Relaxed structures: Ba2LaTaO6

In Ba2LaTaO6, one O atom in 18 was replaced by N, S or Se. All runs used one cell of 30 atoms, in which the atoms and the lattice relaxed.

Ba2LaTaO6 (R-3), relaxed in r2SCAN+D3(BJ)-ATM:
{"group": "R-3", "cell": {"a": 6.144, "c": 14.764}, "sites": [["Ba", "6c", 0, 0, 0.2524], ["La", "3a", 0, 0, 0], ["O", "18f", 0.0339, 0.5775, 0.2445], ["Ta", "3b", 0, 0, 0.5]]}

N substituting for O in Ba2LaTaO6 (R-3), 1 in 18, spin-polarized, relaxed in HSE06:
30
Lattice="-3.0727 -5.3018 0.0521 3.0933 -5.3137 0.0345 -0.0422 -0.1202 14.8549" pbc="T T T"
Ba 0.029 -3.536 1.229
O 0.437 -8.637 1.343
O -1.446 -6.531 1.266
O 1.32 -5.946 1.532
Ta 0.002 -7.087 2.528
O -1.33 -8.218 3.496
O -0.427 -5.546 3.732
Ba 3.043 -5.324 3.745
O 1.458 -7.637 3.785
La 0.013 -3.554 4.976
O 1.751 -4.686 6.131
Ba 0.05 -7.072 6.19
O 0.409 -1.558 6.229
O -1.688 -4.114 6.542
Ta -3.028 -5.318 7.449
N 1.763 -6.53 8.43
O -1.533 -5.891 8.67
O -0.482 -9.258 8.811
Ba -0.059 -3.658 8.781
La -0.07 -7.203 9.989
Ba -0.03 -0.116 11.102
O 0.374 -5.228 11.234
O -1.549 -3.142 11.201
O 1.211 -2.526 11.381
Ta -0.064 -3.67 12.422
O -1.341 -4.823 13.437
O 1.432 -4.195 13.649
O -0.48 -2.13 13.618
Ba -0.075 -7.217 13.716
La 3.039 -5.442 14.885

N substituting for O in Ba2LaTaO6 (R-3), 1 in 18, spin-polarized, relaxed in PBEsol:
30
Lattice="-3.051 -5.2593 0.0495 3.096 -5.2854 0.0261 -0.056 -0.1047 14.7561" pbc="T T T"
O -1.418 -6.501 1.212
Ba 0.039 -3.521 1.217
O 0.483 -8.597 1.337
O 1.336 -5.892 1.531
Ta 0.009 -7.044 2.504
O -1.337 -8.182 3.444
O -0.455 -5.503 3.701
Ba 3.028 -5.29 3.701
O 1.45 -7.572 3.791
La 0.006 -3.534 4.941
O 1.762 -4.668 6.048
Ba 0.072 -7.019 6.15
O 0.449 -1.545 6.176
O -1.672 -4.023 6.529
Ta -3.015 -5.277 7.394
N 1.779 -6.471 8.372
O -1.511 -5.826 8.625
Ba -0.065 -3.602 8.721
O -0.497 -9.187 8.756
La -0.047 -7.139 9.91
Ba -0.026 -0.114 11.014
O -1.522 -3.129 11.068
O 0.411 -5.202 11.173
O 1.226 -2.487 11.321
Ta -0.068 -3.634 12.337
O -1.364 -4.796 13.318
O -0.53 -2.095 13.517
Ba -0.087 -7.149 13.611
O 1.401 -4.134 13.606
La 3.022 -5.4 14.774

N substituting for O in Ba2LaTaO6 (R-3), 1 in 18, spin-polarized, relaxed in r2SCAN:
30
Lattice="-3.0792 -5.3115 0.048 3.1019 -5.3245 0.0351 -0.0309 -0.1154 14.8719" pbc="T T T"
Ba 0.027 -3.544 1.234
O 0.436 -8.655 1.341
O -1.45 -6.542 1.269
O 1.32 -5.957 1.527
Ta 0.004 -7.101 2.528
O -1.326 -8.232 3.502
O -0.423 -5.557 3.734
Ba 3.057 -5.333 3.75
O 1.469 -7.653 3.778
La 0.012 -3.563 4.98
Ba 0.047 -7.084 6.2
O 1.749 -4.69 6.153
O 0.401 -1.563 6.237
O -1.702 -4.118 6.535
Ta -3.035 -5.328 7.458
N 1.783 -6.543 8.444
O -1.52 -5.905 8.659
O -0.468 -9.278 8.831
Ba -0.045 -3.656 8.779
La -0.056 -7.209 9.996
Ba -0.021 -0.111 11.127
O 0.381 -5.229 11.238
O -1.541 -3.134 11.218
O 1.226 -2.525 11.393
Ta -0.05 -3.671 12.434
O -1.329 -4.827 13.45
O -0.461 -2.131 13.637
Ba -0.056 -7.225 13.724
O 1.451 -4.207 13.654
La 3.06 -5.448 14.904

N substituting for O in Ba2LaTaO6 (R-3), 1 in 18, spin-polarized, relaxed in r2SCAN+D3(BJ)-ATM:
30
Lattice="-3.0719 -5.2954 0.0469 3.1 -5.3115 0.037 -0.0237 -0.1163 14.8361" pbc="T T T"
Ba 0.029 -3.536 1.23
O 0.446 -8.629 1.333
O -1.437 -6.517 1.26
O 1.331 -5.937 1.537
Ta 0.008 -7.083 2.522
O -1.327 -8.215 3.483
O -0.425 -5.547 3.733
Ba 3.056 -5.322 3.739
O 1.463 -7.639 3.779
La 0.015 -3.554 4.967
O 1.76 -4.666 6.135
Ba 0.052 -7.068 6.185
O 0.408 -1.555 6.216
O -1.684 -4.099 6.533
Ta -3.024 -5.311 7.439
N 1.782 -6.531 8.416
O -1.516 -5.894 8.645
O -0.462 -9.256 8.817
Ba -0.04 -3.644 8.753
La -0.046 -7.19 9.971
Ba -0.015 -0.113 11.1
O 0.396 -5.216 11.211
O -1.526 -3.124 11.184
O 1.238 -2.516 11.375
Ta -0.043 -3.663 12.403
O -1.325 -4.818 13.41
O 1.451 -4.199 13.631
O -0.46 -2.128 13.607
Ba -0.047 -7.206 13.687
La 3.064 -5.436 14.869

S substituting for O in Ba2LaTaO6 (R-3), 1 in 18, relaxed in HSE06:
30
Lattice="-3.1472 -5.4474 0.1268 2.9935 -5.3581 0.0451 -0.1947 -0.2384 15.0683" pbc="T T T"
La 2.928 -5.362 0.085
O 0.11 -8.729 1.346
Ba -0.122 -3.554 1.262
O 1.029 -6.05 1.407
O -1.766 -6.634 1.644
Ta -0.107 -7.19 2.62
O 1.542 -7.783 3.574
O -1.233 -8.348 3.817
Ba -3.107 -5.48 3.82
O -0.324 -5.635 3.86
La 0.033 -3.535 5.038
O 0.293 -1.372 5.984
Ba -0.062 -7.113 6.259
O 1.45 -4.716 6.517
O -1.859 -4.188 6.46
Ta -2.979 -5.372 7.472
O -1.464 -6.195 8.422
S 1.733 -6.838 8.832
Ba -0.003 -4.149 8.931
O -0.375 -9.5 9.01
La -0.51 -7.535 10.27
O -0.233 -5.445 11.438
O 0.776 -2.811 11.437
Ba 2.687 -5.566 11.527
O 0.917 -8.625 11.867
Ta -0.389 -3.879 12.672
O 1.27 -4.473 13.656
O -1.498 -5.013 13.923
O -0.522 -2.308 13.921
Ba -0.351 -7.498 14.042

S substituting for O in Ba2LaTaO6 (R-3), 1 in 18, relaxed in PBEsol:
30
Lattice="-3.1202 -5.4271 0.1285 2.9785 -5.3442 0.0489 -0.1893 -0.247 14.9562" pbc="T T T"
La 2.912 -5.349 0.079
O 0.138 -8.701 1.327
Ba -0.114 -3.54 1.254
O 1.016 -6.005 1.395
O -1.771 -6.635 1.636
Ta -0.099 -7.167 2.602
O 1.564 -7.741 3.551
O -1.202 -8.343 3.806
O -0.334 -5.614 3.849
Ba -3.086 -5.464 3.783
La 0.032 -3.526 5.008
O 0.301 -1.362 5.917
Ba -0.05 -7.09 6.201
O -1.844 -4.148 6.429
O 1.424 -4.709 6.498
Ta -2.953 -5.364 7.427
O -1.423 -6.2 8.353
S 1.732 -6.849 8.756
Ba 0.01 -4.147 8.868
O -0.354 -9.513 9.008
La -0.501 -7.513 10.194
O -0.183 -5.424 11.328
Ba 2.674 -5.551 11.422
O 0.76 -2.763 11.358
O 0.901 -8.616 11.787
Ta -0.381 -3.87 12.579
O 1.294 -4.439 13.555
O -1.466 -5.04 13.817
Ba -0.346 -7.493 13.939
O -0.543 -2.321 13.85

S substituting for O in Ba2LaTaO6 (R-3), 1 in 18, relaxed in r2SCAN:
30
Lattice="-3.1456 -5.459 0.1263 3.0021 -5.3755 0.0421 -0.2009 -0.2336 15.0925" pbc="T T T"
La 2.935 -5.378 0.081
Ba -0.114 -3.564 1.269
O 0.11 -8.753 1.351
O 1.036 -6.071 1.405
O -1.764 -6.652 1.642
Ta -0.103 -7.207 2.619
O 1.544 -7.803 3.582
O -1.234 -8.361 3.822
Ba -3.116 -5.482 3.82
O -0.316 -5.642 3.857
La 0.03 -3.542 5.048
O 0.281 -1.37 5.988
Ba -0.055 -7.136 6.253
O 1.456 -4.719 6.536
O -1.857 -4.198 6.473
Ta -2.979 -5.388 7.487
O -1.454 -6.224 8.421
S 1.742 -6.857 8.843
Ba -0.006 -4.155 8.945
O -0.343 -9.537 9.037
La -0.511 -7.552 10.277
Ba 2.7 -5.581 11.545
O -0.244 -5.46 11.461
O 0.779 -2.823 11.453
O 0.924 -8.641 11.882
Ta -0.392 -3.882 12.692
O 1.269 -4.477 13.68
O -1.501 -5.012 13.95
O -0.517 -2.303 13.936
Ba -0.361 -7.51 14.053

S substituting for O in Ba2LaTaO6 (R-3), 1 in 18, relaxed in r2SCAN+D3(BJ)-ATM:
30
Lattice="-3.135 -5.4467 0.1261 2.9965 -5.3659 0.0415 -0.2017 -0.2325 15.0531" pbc="T T T"
La 2.928 -5.368 0.078
O 0.114 -8.735 1.345
Ba -0.11 -3.557 1.269
O 1.033 -6.053 1.401
O -1.761 -6.639 1.638
Ta -0.101 -7.191 2.611
O 1.545 -7.786 3.572
O -1.227 -8.347 3.814
O -0.315 -5.628 3.85
Ba -3.108 -5.467 3.807
La 0.029 -3.535 5.037
O 0.278 -1.364 5.967
Ba -0.051 -7.122 6.233
O 1.452 -4.706 6.527
O -1.849 -4.183 6.462
Ta -2.969 -5.378 7.47
O -1.442 -6.219 8.394
S 1.741 -6.851 8.816
Ba -0.003 -4.148 8.92
O -0.331 -9.528 9.028
La -0.51 -7.536 10.248
O -0.239 -5.447 11.425
O 0.774 -2.808 11.424
Ba 2.694 -5.57 11.51
O 0.92 -8.622 11.851
Ta -0.392 -3.873 12.658
O 1.27 -4.464 13.641
O -1.495 -5.007 13.912
O -0.52 -2.301 13.906
Ba -0.362 -7.494 14.012

Se substituting for O in Ba2LaTaO6 (R-3), 1 in 18, relaxed in HSE06:
30
Lattice="-3.1533 -5.4903 0.1509 2.953 -5.3749 0.0287 -0.2922 -0.2479 15.2588" pbc="T T T"
La 2.867 -5.38 0.15
Ba -0.147 -3.576 1.248
O 0.025 -8.798 1.396
O 0.948 -6.128 1.375
O -1.824 -6.709 1.719
Ta -0.133 -7.246 2.667
O -1.401 -2.451 3.509
O -1.218 -8.385 3.914
O -0.311 -5.671 3.876
Ba -3.091 -5.543 3.903
La 0.035 -3.556 5.06
O 0.214 -1.403 6.054
Ba -0.066 -7.148 6.358
O -1.936 -4.248 6.354
O 1.327 -4.821 6.586
Ta -2.992 -5.356 7.496
O -1.448 -6.157 8.414
O -0.389 -9.349 8.86
Ba -0.035 -4.213 9.033
Se 1.82 -6.788 9.171
La -0.707 -7.564 10.388
O 0.771 -3.164 11.568
O -0.612 -5.584 11.707
Ba 2.565 -5.507 11.927
O 0.751 -8.617 12.036
Ta -0.54 -3.917 12.846
O 1.026 -4.593 13.928
O -0.549 -2.263 14
Ba -0.483 -7.5 14.237
O -1.709 -4.944 14.169

Se substituting for O in Ba2LaTaO6 (R-3), 1 in 18, relaxed in PBEsol:
30
Lattice="-3.1227 -5.4702 0.1638 2.9415 -5.3648 0.0419 -0.2912 -0.2856 15.1131" pbc="T T T"
La 2.846 -5.371 0.146
Ba -0.136 -3.558 1.252
O 0.087 -8.751 1.359
O 0.951 -6.054 1.41
O -1.817 -6.709 1.703
Ta -0.123 -7.224 2.653
O -1.381 -2.433 3.499
O -1.204 -8.399 3.878
O -0.337 -5.668 3.891
Ba -3.079 -5.53 3.865
La 0.034 -3.556 5.04
O 0.241 -1.39 5.958
Ba -0.057 -7.128 6.273
O -1.914 -4.204 6.349
O 1.321 -4.816 6.557
Ta -2.957 -5.366 7.455
O -1.405 -6.193 8.349
O -0.384 -9.439 8.928
Se 1.802 -6.881 9.016
Ba -0.001 -4.262 9.007
La -0.691 -7.571 10.297
O -0.398 -5.529 11.519
O 0.719 -2.957 11.534
Ba 2.523 -5.588 11.778
O 0.723 -8.683 11.926
Ta -0.538 -3.929 12.733
O 1.076 -4.519 13.805
O -0.665 -2.314 13.942
O -1.661 -5.068 13.992
Ba -0.513 -7.574 14.11

Se substituting for O in Ba2LaTaO6 (R-3), 1 in 18, relaxed in r2SCAN:
30
Lattice="-3.1507 -5.5061 0.1524 2.9585 -5.3949 0.0271 -0.2995 -0.2479 15.2739" pbc="T T T"
La 2.871 -5.4 0.142
Ba -0.136 -3.589 1.258
O 0.024 -8.827 1.401
O 0.955 -6.151 1.377
O -1.823 -6.731 1.72
Ta -0.13 -7.267 2.666
O -1.405 -2.457 3.519
O -1.219 -8.401 3.923
O -0.299 -5.682 3.878
Ba -3.103 -5.55 3.899
La 0.031 -3.565 5.073
O 0.192 -1.399 6.051
Ba -0.059 -7.171 6.34
O -1.937 -4.261 6.37
O 1.327 -4.822 6.613
Ta -2.993 -5.379 7.511
O -1.441 -6.201 8.408
O -0.36 -9.412 8.909
Ba -0.046 -4.234 9.056
Se 1.82 -6.829 9.163
La -0.713 -7.589 10.386
O 0.773 -3.157 11.588
O -0.593 -5.591 11.709
Ba 2.558 -5.533 11.921
O 0.755 -8.642 12.043
Ta -0.544 -3.923 12.859
O 1.031 -4.588 13.946
O -0.551 -2.265 14.013
Ba -0.507 -7.535 14.24
O -1.705 -4.958 14.182

Se substituting for O in Ba2LaTaO6 (R-3), 1 in 18, relaxed in r2SCAN+D3(BJ)-ATM:
30
Lattice="-3.1405 -5.4907 0.1481 2.9492 -5.3802 0.0206 -0.3052 -0.2324 15.2479" pbc="T T T"
La 2.858 -5.393 0.138
O 0.939 -6.142 1.349
Ba -0.138 -3.59 1.255
O 0.026 -8.822 1.411
O -1.825 -6.731 1.711
Ta -0.129 -7.249 2.654
O -1.389 -2.433 3.508
O -0.298 -5.653 3.85
O -1.204 -8.372 3.926
Ba -3.091 -5.528 3.886
La 0.031 -3.552 5.058
O 0.185 -1.396 6.046
Ba -0.058 -7.151 6.329
O -1.934 -4.249 6.341
O 1.312 -4.809 6.601
Ta -2.986 -5.357 7.493
O -1.432 -6.172 8.389
O -0.351 -9.355 8.863
Ba -0.047 -4.201 9.025
Se 1.817 -6.786 9.155
La -0.72 -7.554 10.361
O 0.76 -3.132 11.558
O -0.576 -5.576 11.704
Ba 2.534 -5.517 11.91
O 0.74 -8.62 12.006
Ta -0.551 -3.899 12.834
O 1.032 -4.521 13.931
O -0.569 -2.227 13.969
Ba -0.527 -7.516 14.204
O -1.701 -4.927 14.162
